Relaxed structures: Bi2SeTe2

In a sheet of Bi2SeTe2, every Bi atom was replaced by Sc or Ga. Each began in the structure of Bi2SeTe2, and the atoms and the in-plane lattice relaxed within its symmetry.

A sheet of Sc2SeTe2, relaxed in PBEsol (VASP):
5
Lattice="3.9403 0 0 -1.9701 3.4124 0 0 0 19.531" pbc="T T F"
Te 0 2.275 6.449
Sc 0 0 8.092
Se 1.97 1.137 9.765
Sc 0 2.275 11.439
Te 0 0 13.082

A sheet of Ga2SeTe2, unstable to distortion according to a learned potential, relaxed in PBEsol (VASP):
5
Lattice="3.8143 0 0 -1.9071 3.3033 0 0 0 19.2357" pbc="T T F"
Te 0 2.202 6.382
Ga 0 0 7.947
Se 1.907 1.101 9.618
Ga 0 2.202 11.289
Te 0 0 12.854
